Crystal record: MnCo3Pd (Imm2)

This crystal was built from FeCo3Pd (Imm2; itself made from Co by substitution) by replacing Fe by Mn.

PBEsol: plane-wave DFT (our DFT code), gave the structure
HSE06: hybrid DFT (our DFT code), at the PBEsol geometry
MACE-MPA-0: machine-learned potential, relaxed for itself
r2SCAN: meta-GGA DFT (VASP), at the PBEsol geometry

Computing times, on virtual CPUs of a shared AMD EPYC server
Method | k-points | One run
PBEsol (our DFT code) | 13×13×13 | 4.6 min on 2 CPUs
r2SCAN (VASP) | 13×13×13 | not given
SCAN+rVV10 (VASP) | 13×13×13 | not given
HSE06 (our DFT code) | 11×11×11 | 2 min on 16 CPUs
HISS (our DFT code) | 11×11×11 | 1.9 min on 16 CPUs
MACE-MPA-0 | n/a | under 1 s on 1 CPU
PBEsol+DMFT (w2dynamics) | 14×14×14 | not given
One run is the wall time to compute the 5-atom cell from scratch, at fixed geometry with those k-points, plus any analysis of its bands, orbitals and charges, which differs between methods. DMFT's k-points and times are for primitive cells, which can have fewer atoms, and one run covers its bands and all the iterations of its loop.

The formation energy's elemental references include antiferromagnetic fcc Mn. HSE06 tends to make a metal's bands too wide and its moments too large, so a GGA is often nearer to measurement. The density of states is a broadened average over interpolated bands, and can be 20% or more from the value at the Fermi level itself. Bulk MnCo3Pd was computed with parallel spins. At its relaxed geometry under PBEsol, one antiparallel start ends within 15 meV per magnetic atom, so the true order is left open. A review of the runs doubts the spin moment per atom, density of states and formation energy from r2SCAN (VASP), SCAN+rVV10 (VASP), HSE06 (our DFT code) and HISS (our DFT code), as the result may owe much to the strain of another method's geometry.

The crystal is orthorhombic (Imm2). Its primitive cell in extended XYZ format, in Å:
5
Lattice="-2.5272 0 0 0 3.4651 0 1.2636 -1.7325 -6.4112" pbc="T T T"
Mn -1.264 1.733 -3.824
Co 0 0 -4.968
Co 0 0 -2.589
Co -1.264 1.733 -1.444
Pd -1.264 1.733 -6.408

At 0 K, MACE-MPA-0 finds a vibration that is very soft or unstable. In PBEsol it is unstable against its elements.

Property | Method and value
Formation energy (eV/atom) | MACE-MPA-0 gives 0.085
Spin moment per atom (μB) | HSE06 gives 1.99, r2SCAN gives 1.79
Volume per atom (Å³) | MACE-MPA-0 gives 12.32
Bulk modulus (GPa) | MACE-MPA-0 gives 125
Density of states at E_F (states/eV per atom) | HSE06 gives 0.28, r2SCAN gives 0.78

r2SCAN in our DFT code has no result, as it relaxes the parent to another structure. Dynamical mean-field theory (PBEsol+DMFT in w2dynamics; U = 7.3 eV and J = 0.88 eV on Co d; U = 6 eV and J = 0.76 eV on Mn d; U = 5.1 eV and J = 0.7 eV on Pd d) describes the paramagnet at 600 K. Such results depend on U and J. The paramagnet is a metal whose quasiparticles are damped, so its mass enhancement is rough. It has a mass enhancement of 2.4 and unscreened d moments of up to 1.8 μB.